Relaxed structures: CdGa2Se4

Biaxial strain was applied to CdGa2Se4 in the (001) plane. Positive strain is tensile. The atoms and the rest of the lattice relaxed, so that the only stress is the imposed one.

CdGa2Se4 (I-4), +1.5% biaxial strain in the (001) plane, relaxed in r2SCAN (our DFT code):
{"group": "I-4", "cell": {"a": 5.901, "c": 10.621}, "sites": [["Cd", "2a", 0, 0, 0], ["Ga", "2b", 0, 0, 0.5], ["Ga", "2d", 0, 0.5, 0.75], ["Se", "8g", 0.2302, 0.2339, 0.3625]]}

CdGa2Se4 (I-4), +1.5% biaxial strain in the (001) plane, relaxed in PBEsol (our DFT code):
{"group": "I-4", "cell": {"a": 5.811, "c": 10.596}, "sites": [["Cd", "2a", 0, 0, 0], ["Ga", "2b", 0, 0, 0.5], ["Ga", "2d", 0, 0.5, 0.75], ["Se", "8g", 0.2254, 0.2416, 0.3602]]}

CdGa2Se4 (I-4), +1.5% biaxial strain in the (001) plane, relaxed in LDA (CP2K):
{"group": "I-4", "cell": {"a": 5.745, "c": 10.541}, "sites": [["Cd", "2a", 0, 0, 0], ["Ga", "2b", 0, 0, 0.5], ["Ga", "2d", 0, 0.5, 0.75], ["Se", "8g", 0.2227, 0.2447, 0.359]]}

CdGa2Se4 (I-4), +3% biaxial strain in the (001) plane, relaxed in r2SCAN (our DFT code):
{"group": "I-4", "cell": {"a": 5.988, "c": 10.42}, "sites": [["Cd", "2a", 0, 0, 0], ["Ga", "2b", 0, 0, 0.5], ["Ga", "2d", 0, 0.5, 0.75], ["Se", "8g", 0.2313, 0.7678, 0.6374]]}

CdGa2Se4 (I-4), +3% biaxial strain in the (001) plane, relaxed in PBEsol (our DFT code):
{"group": "I-4", "cell": {"a": 5.897, "c": 10.401}, "sites": [["Cd", "2a", 0, 0, 0], ["Ga", "2b", 0, 0, 0.5], ["Ga", "2d", 0, 0.5, 0.75], ["Se", "8g", 0.2277, 0.2389, 0.3602]]}

CdGa2Se4 (I-4), +3% biaxial strain in the (001) plane, relaxed in LDA (CP2K):
{"group": "I-4", "cell": {"a": 5.83, "c": 10.344}, "sites": [["Cd", "2a", 0, 0, 0], ["Ga", "2b", 0, 0, 0.5], ["Ga", "2d", 0, 0.5, 0.75], ["Se", "8g", 0.225, 0.242, 0.3589]]}

CdGa2Se4 (I-4), +4.5% biaxial strain in the (001) plane, relaxed in r2SCAN (our DFT code):
{"group": "I-4", "cell": {"a": 6.075, "c": 10.211}, "sites": [["Cd", "2a", 0, 0, 0], ["Ga", "2b", 0, 0, 0.5], ["Ga", "2d", 0, 0.5, 0.75], ["Se", "8g", 0.2287, 0.7658, 0.6374]]}

CdGa2Se4 (I-4), +4.5% biaxial strain in the (001) plane, relaxed in PBEsol (our DFT code):
{"group": "I-4", "cell": {"a": 5.983, "c": 10.193}, "sites": [["Cd", "2a", 0, 0, 0], ["Ga", "2b", 0, 0, 0.5], ["Ga", "2d", 0, 0.5, 0.75], ["Se", "8g", 0.2298, 0.2362, 0.36]]}

CdGa2Se4 (I-4), +4.5% biaxial strain in the (001) plane, relaxed in LDA (CP2K):
{"group": "I-4", "cell": {"a": 5.915, "c": 10.139}, "sites": [["Cd", "2a", 0, 0, 0], ["Ga", "2b", 0, 0, 0.5], ["Ga", "2d", 0, 0.5, 0.75], ["Se", "8g", 0.2272, 0.2393, 0.3587]]}

CdGa2Se4 (I-4), +4.5% biaxial strain in the (001) plane, other dimensions held, relaxed in r2SCAN (our DFT code):
{"group": "I-4", "cell": {"a": 6.075, "c": 10.815}, "sites": [["Cd", "2a", 0, 0, 0], ["Ga", "2b", 0, 0, 0.5], ["Ga", "2d", 0, 0.5, 0.75], ["Se", "8g", 0.2242, 0.7617, 0.6336]]}

CdGa2Se4 (I-4), +4.5% biaxial strain in the (001) plane, other dimensions held, relaxed in PBEsol (our DFT code):
{"group": "I-4", "cell": {"a": 5.983, "c": 10.784}, "sites": [["Cd", "2a", 0, 0, 0], ["Ga", "2b", 0, 0, 0.5], ["Ga", "2d", 0, 0.5, 0.75], ["Se", "8g", 0.2315, 0.7658, 0.6358]]}

CdGa2Se4 (I-4), +4.5% biaxial strain in the (001) plane, other dimensions held, relaxed in LDA (CP2K):
{"group": "I-4", "cell": {"a": 5.915, "c": 10.73}, "sites": [["Cd", "2a", 0, 0, 0], ["Ga", "2b", 0, 0, 0.5], ["Ga", "2d", 0, 0.5, 0.75], ["Se", "8g", 0.2313, 0.2349, 0.3628]]}
